Relaxed structures: Ta3Nb2C5

Biaxial strain was applied to Ta3Nb2C5 in the (010) plane. Positive strain is tensile. The atoms and the rest of the lattice relaxed, so that the only stress is the imposed one.

Ta3Nb2C5 (Immm), relaxed in r2SCAN:
{"group": "Immm", "cell": {"a": 3.158, "b": 4.475, "c": 15.801}, "sites": [["C", "2d", 0, 0.5, 0], ["C", "4j", 0, 0.5, 0.2015], ["C", "4j", 0, 0.5, 0.4002], ["Nb", "4i", 0, 0, 0.3999], ["Ta", "2a", 0, 0, 0], ["Ta", "4i", 0, 0, 0.1994]]}

Ta3Nb2C5 (Immm), +0.75% biaxial strain in the (010) plane, relaxed in r2SCAN:
{"group": "Immm", "cell": {"a": 3.181, "b": 4.464, "c": 15.92}, "sites": [["C", "2d", 0, 0.5, 0], ["C", "4j", 0, 0.5, 0.2016], ["C", "4j", 0, 0.5, 0.4002], ["Nb", "4i", 0, 0, 0.4], ["Ta", "2a", 0, 0, 0], ["Ta", "4i", 0, 0, 0.1993]]}

Ta3Nb2C5 (Immm), +0.75% biaxial strain in the (010) plane, relaxed in PBEsol:
{"group": "Immm", "cell": {"a": 3.163, "b": 4.439, "c": 15.824}, "sites": [["C", "2d", 0, 0.5, 0], ["C", "4j", 0, 0.5, 0.2013], ["C", "4j", 0, 0.5, 0.4002], ["Nb", "4i", 0, 0, 0.3999], ["Ta", "2a", 0, 0, 0], ["Ta", "4i", 0, 0, 0.1994]]}

Ta3Nb2C5 (Immm), +1.5% biaxial strain in the (010) plane, relaxed in r2SCAN:
{"group": "Immm", "cell": {"a": 3.205, "b": 4.454, "c": 16.039}, "sites": [["C", "2d", 0, 0.5, 0], ["C", "4j", 0, 0.5, 0.2017], ["C", "4j", 0, 0.5, 0.4002], ["Nb", "4i", 0, 0, 0.4], ["Ta", "2a", 0, 0, 0], ["Ta", "4i", 0, 0, 0.1993]]}

Ta3Nb2C5 (Immm), +1.5% biaxial strain in the (010) plane, relaxed in PBEsol:
{"group": "Immm", "cell": {"a": 3.187, "b": 4.43, "c": 15.942}, "sites": [["C", "2d", 0, 0.5, 0], ["C", "4j", 0, 0.5, 0.2014], ["C", "4j", 0, 0.5, 0.4002], ["Nb", "4i", 0, 0, 0.4], ["Ta", "2a", 0, 0, 0], ["Ta", "4i", 0, 0, 0.1993]]}

Ta3Nb2C5 (Immm), +2.25% biaxial strain in the (010) plane, relaxed in r2SCAN:
{"group": "Immm", "cell": {"a": 3.229, "b": 4.442, "c": 16.157}, "sites": [["C", "2d", 0, 0.5, 0], ["C", "4j", 0, 0.5, 0.2018], ["C", "4j", 0, 0.5, 0.4002], ["Nb", "4i", 0, 0, 0.4001], ["Ta", "2a", 0, 0, 0], ["Ta", "4i", 0, 0, 0.1993]]}

Ta3Nb2C5 (Immm), +2.25% biaxial strain in the (010) plane, relaxed in PBEsol:
{"group": "Immm", "cell": {"a": 3.21, "b": 4.419, "c": 16.06}, "sites": [["C", "2d", 0, 0.5, 0], ["C", "4j", 0, 0.5, 0.2014], ["C", "4j", 0, 0.5, 0.4002], ["Nb", "4i", 0, 0, 0.4], ["Ta", "2a", 0, 0, 0], ["Ta", "4i", 0, 0, 0.1993]]}

Ta3Nb2C5 (Immm), +2.25% biaxial strain in the (010) plane, other dimensions held, relaxed in r2SCAN:
{"group": "Immm", "cell": {"a": 3.229, "b": 4.474, "c": 16.157}, "sites": [["C", "2d", 0, 0.5, 0], ["C", "4j", 0, 0.5, 0.2018], ["C", "4j", 0, 0.5, 0.4002], ["Nb", "4i", 0, 0, 0.4001], ["Ta", "2a", 0, 0, 0], ["Ta", "4i", 0, 0, 0.1993]]}

Ta3Nb2C5 (Immm), +2.25% biaxial strain in the (010) plane, other dimensions held, relaxed in PBEsol:
{"group": "Immm", "cell": {"a": 3.21, "b": 4.449, "c": 16.06}, "sites": [["C", "2d", 0, 0.5, 0], ["C", "4j", 0, 0.5, 0.2015], ["C", "4j", 0, 0.5, 0.4002], ["Nb", "4i", 0, 0, 0.4], ["Ta", "2a", 0, 0, 0], ["Ta", "4i", 0, 0, 0.1993]]}
